Relaxed structures: ZrTiN

Films of ZrTiN were cut with (010) or (100) faces. Each has the bulk's composition, and bare surfaces. Indices refer to the conventional cell of the ordered crystal (Pmmn). The in-plane lattice was held at the bulk's, and all atoms relaxed.

The (010) surface of ZrTiN (Pmmn), 10.3 Å film, relaxed in r2SCAN:
15
Lattice="6.622 0 0 0 3.1874 0 0 0 21.201" pbc="T T F"
N 2.6 0 6.385
Zr 0.999 1.594 6.631
Ti 3.896 1.594 6.578
Ti 2.651 0 8.555
Zr 5.69 0 8.572
N 4.06 1.594 8.556
N 2.519 0 10.6
Zr 0.913 1.594 10.6
Ti 3.919 1.594 10.6
Ti 2.651 0 12.646
Zr 5.69 0 12.629
N 4.06 1.594 12.645
Zr 0.999 1.594 14.57
Ti 3.896 1.594 14.622
N 2.6 0 14.816

The (010) surface of ZrTiN (Pmmn), 10.3 Å film, relaxed in PBEsol:
15
Lattice="6.5225 0 0 0 3.1557 0 0 0 21.201" pbc="T T F"
N 2.543 0 6.394
Zr 0.977 1.578 6.617
Ti 3.841 1.578 6.587
Ti 2.616 0 8.559
Zr 5.612 0 8.579
N 4.009 1.578 8.562
N 2.478 0 10.6
Zr 0.894 1.578 10.6
Ti 3.864 1.578 10.6
Ti 2.616 0 12.642
Zr 5.612 0 12.622
N 4.009 1.578 12.639
Zr 0.977 1.578 14.584
Ti 3.841 1.578 14.614
N 2.543 0 14.807

The (010) surface of ZrTiN (Pmmn), 10.3 Å film, relaxed in r2SCAN+SOC:
15
Lattice="6.6247 0 0 0 3.1861 0 0 0 21.201" pbc="T T F"
N 2.6 0 6.385
Zr 1 1.593 6.631
Ti 3.898 1.593 6.578
Ti 2.653 0 8.555
Zr 5.692 0 8.573
N 4.062 1.593 8.556
N 2.521 0 10.6
Zr 0.914 1.593 10.6
Ti 3.92 1.593 10.6
Ti 2.653 0 12.646
Zr 5.692 0 12.628
N 4.062 1.593 12.645
Zr 1 1.593 14.57
Ti 3.898 1.593 14.623
N 2.6 0 14.816

The (100) surface of ZrTiN (Pmmn), 9.5 Å film, relaxed in r2SCAN:
18
Lattice="4.1092 0 0 0 6.622 0 0 0 20.8892" pbc="T T F"
Zr 2.055 0.977 6.542
Ti 2.055 3.788 6.561
N 0 4.005 6.613
Zr 0 5.661 7.963
N 2.055 2.494 8.12
Ti 0 2.608 8.104
Ti 2.055 3.916 9.625
N 0 4.091 9.635
Zr 2.055 0.929 9.671
Zr 0 5.693 11.218
N 2.055 2.532 11.254
Ti 0 2.706 11.264
Ti 2.055 4.014 12.786
N 0 4.128 12.77
Zr 2.055 0.961 12.926
N 2.055 2.617 14.277
Ti 0 2.834 14.328
Zr 0 5.645 14.347

The (100) surface of ZrTiN (Pmmn), 9.5 Å film, relaxed in PBEsol:
18
Lattice="4.1005 0 0 0 6.5225 0 0 0 20.8892" pbc="T T F"
Zr 2.05 0.939 6.593
Ti 2.05 3.741 6.609
N 0 3.954 6.616
Zr 0 5.576 7.991
N 2.05 2.442 8.137
Ti 0 2.562 8.117
Ti 2.05 3.853 9.631
N 0 4.039 9.636
Zr 2.05 0.907 9.679
Zr 0 5.615 11.21
N 2.05 2.483 11.253
Ti 0 2.669 11.258
Ti 2.05 3.96 12.772
N 0 4.08 12.752
Zr 2.05 0.947 12.899
N 2.05 2.568 14.273
Ti 0 2.781 14.28
Zr 0 5.584 14.296

The (100) surface of ZrTiN (Pmmn), 9.5 Å film, relaxed in r2SCAN+SOC:
18
Lattice="4.1087 0 0 0 6.6247 0 0 0 20.8892" pbc="T T F"
Zr 2.054 0.977 6.543
Ti 2.054 3.793 6.561
N 0 4.008 6.612
Zr 0 5.664 7.963
N 2.054 2.496 8.118
Ti 0 2.611 8.103
Ti 2.054 3.917 9.625
N 0 4.093 9.635
Zr 2.054 0.93 9.67
Zr 0 5.695 11.219
N 2.054 2.532 11.254
Ti 0 2.707 11.264
Ti 2.054 4.014 12.786
N 0 4.128 12.771
Zr 2.054 0.961 12.926
N 2.054 2.616 14.277
Ti 0 2.832 14.328
Zr 0 5.648 14.347
